Crystal record: LiSr2CuAs2 (P-6m2)

The starting structure is a calculated one from the Open Quantum Materials Database.

Structure relaxed by r2SCAN in the program VASP. Also run on that structure: the hybrid HSE06 (VASP). Relaxed separately: PBEsol (VASP).

Computing times, on virtual CPUs of a shared Intel Xeon server
Method | k-points | One run
r2SCAN (VASP) | 6×6×3 | not given
PBEsol (VASP) | 6×6×3 | not given
r2SCAN+D3(BJ) (GPAW) | 6×6×3 | 93 s on 2 CPUs
HLE17 (VASP) | 6×6×3 | not given
TPSSh (VASP) | 4×4×2 | not given
HSE06 (VASP) | 4×4×2 | not given
One run is the wall time to compute the 6-atom cell from scratch, at fixed geometry with those k-points, plus any analysis of its bands, orbitals and charges, which differs between methods. Semilocal runs correct the energies, forces and stresses of HSE06 (VASP) for a coarse k-mesh, and a single run's time leaves them out.

For the thermal conductivity, force constants were fitted to randomly displaced supercells, with k-meshes of their own, for the phonons' Boltzmann equation with three-phonon, four-phonon and isotope scattering. The crystal is perfect, ordered and at its 0 K volume, and conduction and scattering by electrons are left out. With r2SCAN or PBEsol, half of about 90 measured crystals came within a fifth and nine in ten within a factor of 2, not counting the softest and most anharmonic, for which no value is given. Where no program gave Born charges under r2SCAN, PBEsol's were used, which in eleven tests changed a value by up to 4%. A learned potential lacks long-range dipole forces, and is typically 10 to 25% from DFT. The HSE06 k-mesh is coarse, which can put its gap about 0.05 eV off.

Method | Band gap (eV) | Formation energy (eV/atom) | Volume per atom (Å³) | Mean lattice thermal conductivity at 300 K (W/(m K))
r2SCAN | 0.86 | −1.071 | 22.92 | 3.80
HSE06 | 1.25 | n/a | n/a | n/a
PBEsol | 0.49 | −0.907 | 22.27 | 3.61

In r2SCAN the gap is direct; the valence edge is mainly As p and Cu d; the conduction edge is mainly As s and Cu s. In GPAW, PBEsol gives a mean lattice thermal conductivity at 300 K of 3.32 W/(m K) (while in VASP it gives 3.61 W/(m K)).

At 0 K, PBEsol finds no imaginary vibration at the zone centre.

The crystal is hexagonal (P-6m2). Its primitive cell in extended XYZ format, in Å:
6
Lattice="4.3496 0 0 -2.1748 3.7669 0 0 0 8.392" pbc="T T T"
Li 0 0 0
Cu 2.175 1.256 4.196
As 0 0 4.196
As 2.175 1.256 0
Sr 0 2.511 2.1
Sr 0 2.511 6.291